Relaxed structures: NiCuAl

Films of NiCuAl were cut with (001) or (010) faces. Each has the bulk's composition, and bare surfaces. Indices refer to the conventional cell of the ordered crystal (Cmcm). The in-plane lattice was held at the bulk's, and all atoms relaxed.

NiCuAl (Cmcm), relaxed in LDA (SIESTA):
{"group": "Cmcm", "cell": {"a": 3.066, "b": 11.638, "c": 3.785}, "sites": [["Al", "4c", 0, 0.4128, 0.75], ["Cu", "4c", 0, 0.2528, 0.25], ["Ni", "4c", 0, 0.0773, 0.75]]}

The (001) surface of NiCuAl (Cmcm), 9.5 Å film, relaxed in LDA (SIESTA):
15
Lattice="6.0185 0.0197 0 -0.7901 2.9614 0 0 0 20.62" pbc="T T F"
Cu 2.855 0.762 6.543
Al 0.532 1.728 6.482
Ni 4.333 2.742 6.608
Ni 0.895 0.239 8.418
Al 4.667 1.245 8.423
Cu 2.393 2.225 8.421
Cu 2.853 0.761 10.31
Al 0.597 1.745 10.31
Ni 4.36 2.749 10.31
Ni 0.895 0.239 12.202
Al 4.667 1.245 12.197
Cu 2.393 2.225 12.199
Ni 4.333 2.742 14.012
Cu 2.855 0.762 14.077
Al 0.532 1.728 14.138

The (010) surface of NiCuAl (Cmcm), 11.7 Å film, relaxed in LDA (SIESTA):
12
Lattice="3.7856 0 0 0 3.065 0 0 0 22.9054" pbc="T T F"
Al 2.839 1.532 6.523
Ni 0.946 0 6.682
Cu 2.839 0 8.554
Cu 0.946 1.532 8.551
Al 0.946 0 10.457
Ni 2.839 1.532 10.534
Al 2.839 0 12.448
Ni 0.946 1.532 12.371
Cu 0.946 0 14.352
Cu 2.839 1.532 14.354
Ni 2.839 0 16.223
Al 0.946 1.532 16.383
